Tetragonal NaInGeO4 from first principles

This crystal was derived from AgInGeO4 (I-4) by replacing Ag by Na.

Our DFT code relaxed the cell in PBEsol, with our DFT code's soft PAW datasets, plane waves to 420 eV, Gaussian smearing of 0.1 eV. That geometry also served for G0W0@r2SCAN (VASP). A copy was also relaxed with the machine-learned potential MACE-MPA-0.

Computing times, on virtual CPUs of a shared Intel Xeon server
Method | k-points | One run
PBEsol (our DFT code) | 10×10×10 | 2.2 min on 1 CPU
r2SCAN (our DFT code) | 10×10×10 | 1.9 min on 1 CPU
MS-PBEl (VASP) | 10×10×10 | not given
DD-RSH-CAM (our DFT code) | 5×5×5 | 2.5 min on 2 CPUs
HSE06 (our DFT code) | 10×10×10 | 94 s on 12 CPUs
HSE06 (VASP) | 5×5×5 | not given
G0W0@r2SCAN (VASP) | 4×4×4 | not given
evGW0@r2SCAN (VASP) | 3×3×3 | not given
RPA@r2SCAN (VASP) | n/a | not given
MACE-MPA-0 | n/a | under 1 s on 1 CPU
One run is the wall time to compute the 7-atom cell from scratch, at fixed geometry with those k-points, plus any analysis of its bands, orbitals and charges, which differs between methods. One run of DD-RSH-CAM (our DFT code) leaves out the run for its permittivity. The RPA's time for a cell covers about twenty starts of its program, on the primitive cell and several k-meshes, which count as one run.

The G0W0@r2SCAN gap is rough, as its basis and k-mesh aren't fully converged.

data_NaInGeO4
_symmetry_space_group_name_H-M 'I-4'
_symmetry_Int_Tables_number 82
_cell_length_a 5.377
_cell_length_b 5.377
_cell_length_c 7.82
_cell_angle_alpha 90
_cell_angle_beta 90
_cell_angle_gamma 90
loop_
_atom_site_label
_atom_site_fract_x
_atom_site_fract_y
_atom_site_fract_z
O1 0.3269 0.2151 0.1284
Ge1 0.5 0 0.25
Na1 0 0 0
In1 0 0 0.5

Na has 4 O at 2.33 Å; In has 4 O at 2.05 Å; Ge has 4 O at 1.76 Å.

Property | Method and value
Band gap (eV) | PBEsol gives 2.58, G0W0@r2SCAN gives 5.03
Formation energy (eV/atom) | PBEsol gives −1.675, MACE-MPA-0 gives −1.816
Volume per atom (Å³) | PBEsol gives 16.15, MACE-MPA-0 gives 16.97
Bulk modulus (GPa) | MACE-MPA-0 gives 48
Shear modulus (GPa) | MACE-MPA-0 gives 20

In PBEsol the gap is indirect; the valence edge is mainly O p. The self-consistent evGW0@r2SCAN in the program VASP gives a band gap of 5.31 eV. The hybrid DD-RSH-CAM in our DFT code disagrees on the band gap, giving 6.63 eV. The cohesive energies that follow leave out zero-point motion and spin-orbit coupling. Auxiliary-field quantum Monte Carlo (AFQMC, in our DFT code with VASP) gives a cohesive energy of 4.53 ± 0.09 eV/atom at the PBEsol geometry, while PBEsol gives 4.76, r2SCAN gives 4.45, Hartree-Fock gives 2.70 and the RPA on Hartree-Fock's orbitals gives 4.10.

At 0 K, PBEsol finds no imaginary vibration at the zone centre. The RPA's numerical error is about 5 meV per atom in a crystal with a clear gap and 15 in one without, or at times three times that, so it doesn't resolve smaller differences. In RPA@r2SCAN (VASP), at the PBEsol geometry and so with some strain energy, this crystal's formation energy from the elements is −1.869 eV/atom.